Crystal record: HfWO5 (Pmn21)

The starting structure is that of Ta2O5 (Pmmn), with Ta replaced by equal parts of Hf and W in one ordered arrangement.

LDA: plane-wave DFT (VASP), gave the structure
PBE0@PBE: hybrid DFT (GPAW), at the LDA geometry
PET-OMat-S: machine-learned potential, relaxed for itself

Computing times, on virtual CPUs of a shared server
Method | k-points | One run
LDA (VASP) | 7×7×2 | not given
r2SCAN (VASP) | 7×7×2 | not given
PBE0@PBE (GPAW) | 4×4×1 | 5.2 min on 4 CPUs
PET-OMat-S | n/a | under 1 s on 1 CPU
One run is the wall time to compute the 14-atom cell from scratch, at fixed geometry with those k-points, plus any analysis of its bands, orbitals and charges, which differs between methods.

A machine-learned potential finds that this structure, once disturbed, distorts and gains at least 6 meV per atom. The PBE0@PBE k-mesh misses a band edge, which was reached by a step of 0.08 eV along the LDA bands. Spin-orbit coupling is left out of the properties listed below, though the crystal holds W.

The crystal is orthorhombic (Pmn21). Its primitive cell in extended XYZ format, in Å:
14
Lattice="0 -3.8116 0 0 0 3.8711 -13.1262 0 0" pbc="T T T"
O -10.877 -1.906 3.795
O -9.224 0 3.857
O -4.314 0 0.076
O -2.661 -1.906 0.014
O -1.676 0 1.919
O -4.59 -1.906 2.037
O -8.239 -1.906 1.952
O -6.417 -1.906 0.057
O -12.98 0 3.814
O -11.153 0 1.834
Hf -8.509 -1.906 0.017
Hf -1.946 0 3.854
W -11.212 0 3.62
W -4.649 -1.906 0.251

Property | Method and value
Band gap (eV) | LDA gives 0.66, PBE0@PBE gives 2.97
Formation energy (eV/atom) | LDA gives −2.986
Volume per atom (Å³) | LDA gives 13.83, PET-OMat-S gives 14.60
Harmonic-mean electron mass (m_e) | LDA gives 0.601

In LDA the gap is indirect; the valence edge is mainly O p; the conduction edge is mainly W d and O p.

At 0 K, PET-OMat-S finds it unstable, with imaginary vibration at the zone centre (down to 59i cm⁻¹).